Relaxed structures: LiF2H

In LiF2H, one F atom in 16 was replaced by O or S. All runs used one cell of 32 atoms, in which the atoms and the lattice relaxed.

LiF2H (R-3m), relaxed in PBE+D3 (SIESTA):
{"group": "R-3m", "cell": {"a": 3.002, "c": 13.25}, "sites": [["F", "6c", 0, 0, 0.4134], ["H", "3b", 0, 0, 0.5], ["Li", "3a", 0, 0, 0]]}

O substituting for F in LiF2H (R-3m), 1 in 16, spin-polarized, relaxed in PBE (Quantum ESPRESSO):
{"group": "R3m", "cell": {"a": 6.077, "c": 26.691}, "sites": [["F", "3a", 0, 0, 0.2994], ["F", "3a", 0, 0, 0.7062], ["F", "3a", 0, 0, 0.792], ["F", "9b", 0.0068, 0.5034, 0.7081], ["F", "9b", 0.1669, 0.3337, 0.1271], ["F", "9b", 0.1675, 0.335, 0.6262], ["F", "9b", 0.1675, 0.335, 0.5404], ["H", "3a", 0, 0, 0.2474], ["H", "3a", 0, 0, 0.7474], ["H", "9b", 0.0033, 0.5017, 0.7501], ["H", "9b", 0.1679, 0.3358, 0.584], ["Li", "3a", 0, 0, 0.0004], ["Li", "3a", 0, 0, 0.5009], ["Li", "9b", 0.008, 0.504, 0.4972], ["Li", "9b", 0.0082, 0.5041, 0.9994], ["O", "3a", 0, 0, 0.2084]]}

O substituting for F in LiF2H (R-3m), 1 in 16, spin-polarized, relaxed in PBE+D3 (SIESTA):
{"group": "R3m", "cell": {"a": 5.981, "c": 26.752}, "sites": [["F", "3a", 0, 0, 0.2987], ["F", "3a", 0, 0, 0.706], ["F", "3a", 0, 0, 0.792], ["F", "9b", 0.006, 0.503, 0.7078], ["F", "9b", 0.1671, 0.3342, 0.1269], ["F", "9b", 0.1672, 0.3345, 0.6263], ["F", "9b", 0.1678, 0.3356, 0.5402], ["H", "3a", 0, 0, 0.2485], ["H", "3a", 0, 0, 0.748], ["H", "9b", 0.0027, 0.5013, 0.7501], ["H", "9b", 0.168, 0.3359, 0.5839], ["Li", "3a", 0, 0, 0.0001], ["Li", "3a", 0, 0, 0.5009], ["Li", "9b", 0.0058, 0.5029, 0.9997], ["Li", "9b", 0.0058, 0.5029, 0.4974], ["O", "3a", 0, 0, 0.2086]]}

S substituting for F in LiF2H (R-3m), 1 in 16, spin-polarized, relaxed in PBE (Quantum ESPRESSO):
{"group": "R3m", "cell": {"a": 6.227, "c": 27.214}, "sites": [["F", "3a", 0, 0, 0.3138], ["F", "3a", 0, 0, 0.7048], ["F", "3a", 0, 0, 0.7892], ["F", "9b", 0.0233, 0.5117, 0.7084], ["F", "9b", 0.1669, 0.3338, 0.6242], ["F", "9b", 0.1684, 0.3368, 0.1256], ["F", "9b", 0.1688, 0.3376, 0.5392], ["H", "3a", 0, 0, 0.267], ["H", "3a", 0, 0, 0.7451], ["H", "9b", 0.0109, 0.5054, 0.7492], ["H", "9b", 0.1684, 0.3369, 0.582], ["Li", "3a", 0, 0, 0.5006], ["Li", "3a", 0, 0, 0.9989], ["Li", "9b", 0.0231, 0.5115, 0.493], ["Li", "9b", 0.1675, 0.335, 0.334], ["S", "3a", 0, 0, 0.2138]]}

S substituting for F in LiF2H (R-3m), 1 in 16, spin-polarized, relaxed in PBE+D3 (SIESTA):
{"group": "R3m", "cell": {"a": 6.155, "c": 27.253}, "sites": [["F", "3a", 0, 0, 0.3143], ["F", "3a", 0, 0, 0.7044], ["F", "3a", 0, 0, 0.7888], ["F", "9b", 0.025, 0.5125, 0.7082], ["F", "9b", 0.167, 0.3339, 0.6242], ["F", "9b", 0.1687, 0.3374, 0.1257], ["F", "9b", 0.1696, 0.3392, 0.5388], ["H", "3a", 0, 0, 0.2684], ["H", "3a", 0, 0, 0.7456], ["H", "9b", 0.0116, 0.5058, 0.7492], ["H", "9b", 0.169, 0.3379, 0.5817], ["Li", "3a", 0, 0, 0.5012], ["Li", "3a", 0, 0, 0.9977], ["Li", "9b", 0.0199, 0.51, 0.4927], ["Li", "9b", 0.169, 0.338, 0.3345], ["S", "3a", 0, 0, 0.2145]]}
